Relaxed structures: Y4CuIn

Films of Y4CuIn with (010) faces were cut to different thicknesses. Each has the bulk's composition, and bare surfaces. Indices refer to the conventional cell of the ordered crystal (P21/m). The in-plane lattice was held at the bulk's, and all atoms relaxed.

The (010) surface of Y4CuIn (P21/m), 3.5 Å film, relaxed in r2SCAN:
6
Lattice="8.6894 -0.0122 0 -0.8622 5.2311 0 0 0 16.259" pbc="T T F"
Y 6.259 1.524 6.578
Y 2.712 1.582 8.13
Cu -0.112 1.764 8.13
In 4.58 4.086 8.13
Y 7.818 4.334 8.13
Y 6.259 1.524 9.681

The (010) surface of Y4CuIn (P21/m), 3.5 Å film, relaxed in PBEsol:
6
Lattice="8.5628 0 0 -0.8423 5.1997 0 0 0 16.259" pbc="T T F"
Y 6.167 1.553 6.591
Y 2.787 1.452 8.13
Cu -0.073 1.771 8.13
In 4.448 4.099 8.13
Y 7.641 4.34 8.13
Y 6.167 1.553 9.668

The (010) surface of Y4CuIn (P21/m), 7.0 Å film, relaxed in r2SCAN:
12
Lattice="8.6894 -0.0122 0 -0.8622 5.2311 0 0 0 19.7366" pbc="T T F"
Y 6.557 1.558 6.603
Y 2.523 1.253 7.672
In 4.369 3.998 7.688
Y 7.37 4.362 8.506
Cu -0.074 1.916 8.615
Y 5.632 1.468 9.717
Y 2.195 3.751 10.019
Cu 7.901 3.303 11.121
Y 0.457 0.857 11.23
In 3.458 1.221 12.048
Y 5.305 3.966 12.065
Y 1.27 3.661 13.134

The (010) surface of Y4CuIn (P21/m), 7.0 Å film, relaxed in PBEsol:
12
Lattice="8.5628 0 0 -0.8423 5.1997 0 0 0 19.7366" pbc="T T F"
Y 6.463 1.59 6.654
Y 2.537 1.241 7.758
In 4.298 4.006 7.757
Y 7.277 4.379 8.511
Cu -0.061 1.932 8.665
Y 5.57 1.488 9.703
Y 2.15 3.712 10.033
Cu 7.782 3.267 11.071
Y 0.443 0.821 11.226
In 3.422 1.194 11.98
Y 5.183 3.959 11.979
Y 1.258 3.61 13.083

The (010) surface of Y4CuIn (P21/m), 13.9 Å film, relaxed in r2SCAN:
24
Lattice="8.6894 -0.0122 0 -0.8622 5.2311 0 0 0 26.6918" pbc="T T F"
Y 6.532 1.415 6.451
Y 2.597 1.092 7.609
In 4.283 3.911 7.684
Y 7.367 4.23 8.367
Cu -0.099 1.749 8.482
Y 5.687 1.424 9.575
Y 1.896 3.55 9.832
Cu 7.661 3.104 11.096
Y 0.272 0.622 11.287
In 3.36 1.11 11.672
Y 4.792 4.041 11.77
Y 1.334 3.459 13.204
Y 6.493 1.759 13.487
Y 3.035 1.178 14.922
In 4.467 4.108 15.02
Y 7.555 4.597 15.404
Cu 0.166 2.115 15.596
Y 5.931 1.669 16.86
Y 2.141 3.795 17.117
Cu 7.926 3.47 18.21
Y 0.46 0.989 18.325
In 3.545 1.308 19.008
Y 5.23 4.127 19.083
Y 1.295 3.804 20.24

The (010) surface of Y4CuIn (P21/m), 13.9 Å film, relaxed in PBEsol:
24
Lattice="8.5628 0 0 -0.8423 5.1997 0 0 0 26.6918" pbc="T T F"
Y 6.371 1.465 6.62
Y 2.68 1.103 7.882
In 4.245 3.928 7.864
Y 7.309 4.259 8.463
Cu -0.076 1.769 8.632
Y 5.684 1.454 9.693
Y 1.86 3.542 9.969
Cu 7.578 3.123 11.145
Y 0.275 0.626 11.392
In 3.329 1.129 11.685
Y 4.725 4.048 11.802
Y 1.349 3.431 13.233
Y 6.371 1.769 13.459
Y 2.995 1.152 14.89
In 4.391 4.071 15.007
Y 7.445 4.574 15.3
Cu 0.143 2.077 15.546
Y 5.861 1.658 16.722
Y 2.036 3.745 16.998
Cu 7.797 3.431 18.06
Y 0.412 0.941 18.228
In 3.476 1.272 18.828
Y 5.041 4.097 18.81
Y 1.35 3.735 20.072
